Monoclinic Hf3Zr2Se10 from first principles

The starting structure is that of HfSe2 (P-3m1), with 2/5 of the Hf replaced by Zr in one ordered arrangement.

How was it computed?
HSE06+D3: hybrid DFT (VASP), gave the structure
r2SCAN+D3(BJ): meta-GGA DFT (our DFT code), relaxed for itself
MACE-MPA-0+D3(BJ): machine-learned potential, relaxed for itself

Computing times, on virtual CPUs of a shared AMD EPYC server
Method | k-points | One run
HSE06+D3 (VASP) | 3×2×3 | not given
r2SCAN+D3(BJ) (our DFT code) | 6×3×6 | 1.9 min on 2 CPUs
r2SCAN+D3(BJ)-ATM (our DFT code) | 6×3×6 | 60 s on 2 CPUs
MACE-MPA-0+D3(BJ) | n/a | under 1 s on 1 CPU
One run is the wall time to compute the 15-atom cell from scratch, at fixed geometry with those k-points, plus any analysis of its bands, orbitals and charges, which differs between methods. Semilocal runs correct the energies, forces and stresses of HSE06+D3 (VASP) for a coarse k-mesh, and a single run's time leaves them out.

HSE06+D3 (VASP): In tests on layered crystals, this functional mostly had a layer's own lattice within 1%, but put the layers 2 to 3% too far apart. The HSE06+D3 k-mesh is coarse, which can put its gap about 0.1 eV off.

What does the calculation predict?
Property | HSE06+D3 | r2SCAN+D3(BJ) | MACE-MPA-0+D3(BJ)
Band gap (eV) | 1.06 | 0.69 | n/a
Formation energy (eV/atom) | n/a | −1.562 | −1.369
Volume per atom (Å³) | 25.70 | 25.35 | 24.15
Bulk modulus (GPa) | n/a | n/a | 30

In HSE06+D3 the gap is indirect; the valence edge is mainly Se p. rVV10 in our DFT code disagrees on the band gap, giving 0.31 eV. vdW-DF3-opt1 typically makes a semiconductor's gap 1.2 eV too narrow. VdW-DF3-opt1 in the program Quantum ESPRESSO disagrees on the band gap, giving 0.36 eV.

What is known of its stability?
At 0 K, rVV10 in our DFT code finds no imaginary vibration at the zone centre.

Where are the atoms?
data_Hf3Zr2Se10
_symmetry_space_group_name_H-M 'C2/m'
_symmetry_Int_Tables_number 12
_cell_length_a 23.239
_cell_length_b 3.756
_cell_length_c 9.058
_cell_angle_alpha 90
_cell_angle_beta 102.76
_cell_angle_gamma 90
loop_
_atom_site_label
_atom_site_fract_x
_atom_site_fract_y
_atom_site_fract_z
Se1 0.1155 0 0.5142
Se2 0.3163 0 0.1159
Se3 0.484 0 0.2865
Se4 0.0831 0 0.0871
Se5 0.2849 0 0.6833
Zr1 0.1996 0 0.1003
Hf1 0.5995 0 0.3004
Hf2 0 0 0.5